Relaxed structures: TaW2Mo8

Films of TaW2Mo8 were cut with (001), (100) or (110) faces. Each has the bulk's composition, and bare surfaces. Indices refer to the conventional cell of the ordered crystal (C2/m). The in-plane lattice was held at the bulk's, and all atoms relaxed.

The (100) surface of TaW2Mo8 (C2/m), 11.2 Å film, relaxed in r2SCAN:
22
Lattice="4.4769 0 0 0 6.8967 0 0 0 23.7399" pbc="T T F"
W 0 6.339 6.718
Mo 2.238 1.143 7.055
Mo 0 3.737 7.584
Mo 2.238 5.824 8.029
Mo 0 1.107 8.523
Ta 2.238 3.251 9.011
Mo 0 5.401 9.559
Mo 2.238 0.692 10.081
Mo 0 2.894 10.624
Mo 2.238 5.081 11.111
W 0 0.349 11.627
W 2.238 2.524 12.113
Mo 0 4.689 12.629
Mo 2.238 6.875 13.116
Mo 0 2.181 13.659
Mo 2.238 4.369 14.181
Ta 0 6.519 14.729
Mo 2.238 1.766 15.217
Mo 0 3.945 15.711
Mo 2.238 6.033 16.156
Mo 0 1.73 16.685
W 2.238 3.431 17.022

The (100) surface of TaW2Mo8 (C2/m), 11.2 Å film, relaxed in PBEsol:
22
Lattice="4.4496 0 0 0 6.8532 0 0 0 23.7399" pbc="T T F"
W 0 6.281 6.758
Mo 2.225 1.155 7.094
Mo 0 3.701 7.605
Mo 2.225 5.779 8.053
Mo 0 1.109 8.551
Ta 2.225 3.232 9.028
Mo 0 5.375 9.581
Mo 2.225 0.69 10.093
Mo 0 2.878 10.626
Mo 2.225 5.048 11.115
W 0 0.346 11.626
W 2.225 2.509 12.114
Mo 0 4.66 12.625
Mo 2.225 6.83 13.114
Mo 0 2.165 13.647
Mo 2.225 4.333 14.159
Ta 0 6.476 14.712
Mo 2.225 1.746 15.189
Mo 0 3.929 15.687
Mo 2.225 6.008 16.135
Mo 0 1.7 16.646
W 2.225 3.427 16.982

The (110) surface of TaW2Mo8 (C2/m), 8.3 Å film, relaxed in r2SCAN:
22
Lattice="6.8967 -0.001 0 -3.2575 6.0808 0 0 0 20.9017" pbc="T T F"
Mo 2.158 0.266 6.747
Mo 3.275 5.341 7.021
W 0.701 4.475 7.393
Mo -1.874 3.587 7.719
Mo 2.562 2.576 8.012
Ta 0.014 1.645 8.293
Mo 4.353 0.703 8.699
Mo -1.445 5.819 9.112
W 2.91 4.881 9.493
Mo 0.378 3.919 9.871
Mo 4.723 2.939 10.256
Mo 2.173 2.008 10.645
Mo -0.378 1.029 11.031
W 3.986 0.065 11.408
Mo -1.813 5.209 11.789
Mo 2.543 4.244 12.202
Ta -0.015 3.303 12.608
Mo 4.334 2.37 12.889
Mo 1.874 1.36 13.183
W 6.195 0.471 13.509
Mo 0.363 5.687 13.881
Mo -2.159 4.681 14.154

The (110) surface of TaW2Mo8 (C2/m), 8.3 Å film, relaxed in PBEsol:
22
Lattice="6.8532 0 0 -3.236 6.0413 0 0 0 20.9017" pbc="T T F"
Mo 2.14 0.263 6.77
Mo 3.26 5.311 7.043
W 0.703 4.451 7.404
Mo -1.859 3.565 7.732
Mo 2.547 2.558 8.023
Ta 0.011 1.638 8.305
Mo 4.328 0.699 8.707
Mo -1.435 5.783 9.129
W 2.893 4.847 9.507
Mo 0.375 3.892 9.877
Mo 4.693 2.918 10.26
Mo 2.16 1.998 10.642
Mo -0.375 1.024 11.025
W 3.961 0.069 11.394
Mo -1.801 5.175 11.772
Mo 2.525 4.216 12.194
Ta -0.011 3.278 12.596
Mo 4.307 2.358 12.878
Mo 1.859 1.351 13.17
W 6.15 0.465 13.498
Mo 0.358 5.646 13.859
Mo -2.14 4.652 14.132
